Relaxed structures: Ga2PAs

Films of Ga2PAs with (11-20) faces were cut to different thicknesses. Each has the bulk's composition, and bare surfaces. Indices refer to the conventional cell of the ordered crystal (R3m). On the cubic axes of the simpler crystal in which P and As aren't told apart, (11-20) is of the type {110}. The in-plane lattice was held at the bulk's, and all atoms relaxed.

The (11-20) surface of Ga2PAs (R3m), 3.9 Å film, relaxed in r2SCAN (VASP):
8
Lattice="6.8072 -0.0001 0 -2.2678 6.4165 0 0 0 14.9611" pbc="T T F"
As 5.507 0.921 6.201
P 0.963 4.131 6.374
Ga -0.949 3.102 7.202
Ga 1.289 6.283 7.187
Ga 2.423 3.075 7.774
Ga -2.083 6.311 7.759
P 2.097 0.922 8.587
As 4.373 4.129 8.761

The (11-20) surface of Ga2PAs (R3m), 3.9 Å film, relaxed in LDA (GPAW):
8
Lattice="6.7771 -0.0002 0 -2.2578 6.3883 0 0 0 14.9611" pbc="T T F"
As 5.476 0.921 6.197
P 0.951 4.118 6.352
Ga -0.94 3.08 7.223
Ga 1.293 6.255 7.21
Ga -2.069 6.274 7.739
Ga 2.421 3.06 7.751
P 2.08 0.924 8.609
As 4.347 4.115 8.764

The (11-20) surface of Ga2PAs (R3m), 5.9 Å film, relaxed in LDA (GPAW):
12
Lattice="6.7771 -0.0002 0 -2.2578 6.3883 0 0 0 16.9222" pbc="T T F"
As 5.675 0.764 6.224
P 1.143 3.997 6.34
Ga -0.934 3.087 6.843
Ga 1.271 6.259 6.892
Ga 6.599 0.176 8.461
P 2.093 0.918 8.461
Ga 2.022 3.314 8.461
As 4.349 4.11 8.461
Ga 1.271 6.259 10.03
Ga -0.934 3.087 10.079
P 1.143 3.997 10.582
As 5.675 0.764 10.698

The (11-20) surface of Ga2PAs (R3m), 7.8 Å film, relaxed in LDA (GPAW):
16
Lattice="6.7771 -0.0002 0 -2.2578 6.3883 0 0 0 18.8834" pbc="T T F"
As 5.67 0.767 6.173
P 1.147 3.993 6.364
Ga -0.896 3.042 6.944
Ga 1.33 6.234 6.991
Ga 6.691 0.111 8.307
Ga 2.102 3.257 8.393
P 2.144 0.881 8.502
As 4.406 4.073 8.529
As 5.535 0.878 10.354
P 1.015 4.075 10.381
Ga 3.231 0.063 10.49
Ga 5.562 3.305 10.577
Ga 2.459 3.04 11.892
Ga -2.024 6.236 11.94
P 2.276 0.799 12.52
As 4.541 3.961 12.71
